Relaxed structures: K3CuC4N4

In K3CuC4N4, every Cu atom was replaced by Ag or Au. Each began in the structure of K3CuC4N4, and the atoms and the lattice relaxed within its symmetry.

K3CuC4N4 (R3c), relaxed in r2SCAN+D3(BJ)-ATM (our DFT code):
{"group": "R3c", "cell": {"a": 9.553, "c": 16.967}, "sites": [["C", "6a", 0, 0, 0.1735], ["C", "18b", 0.0132, 0.1966, 0.5216], ["Cu", "6a", 0, 0, 0.0587], ["K", "18b", 0.0433, 0.4235, 0.0027], ["N", "6a", 0, 0, 0.2425], ["N", "18b", 0.0102, 0.3754, 0.1703]]}

K3CuC4N4 (R3c), relaxed in AM05 (SIESTA):
{"group": "R3c", "cell": {"a": 9.775, "c": 17.063}, "sites": [["C", "6a", 0, 0, 0.1742], ["C", "18b", 0.0267, 0.197, 0.5234], ["Cu", "6a", 0, 0, 0.061], ["K", "18b", 0.0466, 0.4387, 0.0003], ["N", "6a", 0, 0, 0.2449], ["N", "18b", 0.0094, 0.3905, 0.1691]]}

K3AgC4N4 (R3c), relaxed in PBEsol (our DFT code):
{"group": "R3c", "cell": {"a": 9.937, "c": 17.038}, "sites": [["Ag", "6a", 0, 0, 0.0578], ["C", "6a", 0, 0, 0.1841], ["C", "18b", 0.0201, 0.213, 0.5186], ["K", "18b", 0.0449, 0.2792, 0.3333], ["N", "6a", 0, 0, 0.2531], ["N", "18b", 0.0404, 0.3369, 0.5026]]}

K3AgC4N4 (R3c), relaxed in r2SCAN+D3(BJ)-ATM (our DFT code):
{"group": "R3c", "cell": {"a": 9.804, "c": 17.192}, "sites": [["Ag", "6a", 0, 0, 0.0572], ["C", "6a", 0, 0, 0.1848], ["C", "18b", 0.0014, 0.2108, 0.5162], ["K", "18b", 0.0331, 0.2824, 0.3354], ["N", "6a", 0, 0, 0.2527], ["N", "18b", 0.0269, 0.3382, 0.5031]]}

K3AuC4N4 (R3c), relaxed in r2SCAN+D3(BJ)-ATM (our DFT code):
{"group": "R3c", "cell": {"a": 9.817, "c": 16.968}, "sites": [["Au", "6a", 0, 0, 0.0527], ["C", "6a", 0, 0, 0.1795], ["C", "18b", 0.0139, 0.2108, 0.5184], ["K", "18b", 0.0392, 0.2811, 0.3357], ["N", "6a", 0, 0, 0.2484], ["N", "18b", 0.0334, 0.3362, 0.5052]]}

K3AuC4N4 (R3c), relaxed in AM05 (SIESTA):
{"group": "R3c", "cell": {"a": 10.042, "c": 17.078}, "sites": [["Au", "6a", 0, 0, 0.0586], ["C", "6a", 0, 0, 0.1815], ["C", "18b", 0.0286, 0.2099, 0.5203], ["K", "18b", 0.0524, 0.2792, 0.3326], ["N", "6a", 0, 0, 0.2521], ["N", "18b", 0.0487, 0.3348, 0.5026]]}
